Magnetic moments of AgMnTlO3 (Pnma)

The starting structure is that of Tl2TiO3 (Pnma), with Ti replaced by Mn, and the Tl on one of its sites replaced by Ag.

VASP relaxed the atoms and the lattice in PBE+U, with PBE PAW potentials (O, Mn_pv, Ag, Tl_d), a 520 eV cutoff, Gaussian smearing of 0.05 eV, U = 3.9 eV on Mn d and 2×6×3 k-points along the computed cell's own vectors. r2SCAN was run once at that geometry, with no U, from the same starting spins. The spins are collinear and spin–orbit coupling is left out, so no moment has an orbital part. An atom's moment is the part within a sphere round it, so the atoms' moments needn't add up to the cell's. In a test, such moments on V to Ni lay typically 0.2 to 0.4 μB from measured ordered moments. In a test, a search of spin orders like the one below ended with antiparallel spins for three in four known antiferromagnets, and with parallel ones for seven in eight ferromagnets.

Computing times, on virtual CPUs of a shared server
Method | k-points | Work | Runs | Total CPU time
PBE+U (VASP) | 2×6×3 | 1 cell of 24 atoms, relaxed | 7 | 5 h
r2SCAN (VASP) | 2×6×3 | 1 cell of 24 atoms, fixed geometry | 1 | 94 min
A total includes any relaxation, mostly from another method's geometry, and further runs for band edges, spin states, other properties or references, whose cells and meshes can differ.

The atoms moved far, or the cell changed much in shape, as it relaxed. So its bonds may not be those of the starting structure. The PBE+U formation energy is against the pure elements, each relaxed by the same method but with no U on Mn. It includes the fitted corrections of Wang et al. (2021) that the Materials Project uses: −0.687 eV for each O and −1.668 eV for each Mn. In a test on known compounds, such values lay typically 0.05 eV per atom from measured enthalpies, and over 0.18 in one case of ten. It doesn't show whether the crystal is stable against other compounds.

The crystal is orthorhombic, Pnma (No. 62), with a = 13.494 Å, b = 3.727 Å, c = 8.475 Å. These and the sites are of the conventional cell, and the computed one has 24 atoms.

Element | Site | Position | Spin moment in PBE+U (μB) | Spin moment in r2SCAN (μB)
O | 4c | 0.4544, 1/4, 0.0734 | −0.10 | −0.02
O | 4c | 0.1617, 1/4, 0.3723 | −0.12 | −0.01
O | 4c | 0.1638, 1/4, 0.7185 | −0.11 | −0.02
Mn | 4c | 0.0811, 1/4, 0.5469 | 3.32 | 2.94
Ag | 4c | 0.1552, 3/4, 0.2189 | −0.04 | 0.00
Tl | 4c | 0.3459, 1/4, 0.3950 | −0.01 | 0.00

Net spin moment of the 24-atom cell: PBE+U gives 12.00 μB, r2SCAN gives 12.00 μB
Formation energy: PBE+U gives −1.125 eV/atom
Volume: PBE+U gives 17.76 Å³ per atom

In PBE+U the state given has parallel spins, and a gap at the computed k-points. Its spins started with sizes of 5 μB on Mn. The crystal was first relaxed from a start with parallel spins, and two other patterns of signs were then tried at that geometry. The first state is the one given. The nearest other had antiparallel spins that cancel, and lay 20 meV per atom of Mn above it. An order that wasn't tried may lie lower. The relaxation kept the symmetry of the atoms and their starting spins. Any distortions of under 0.02 Å were then averaged out.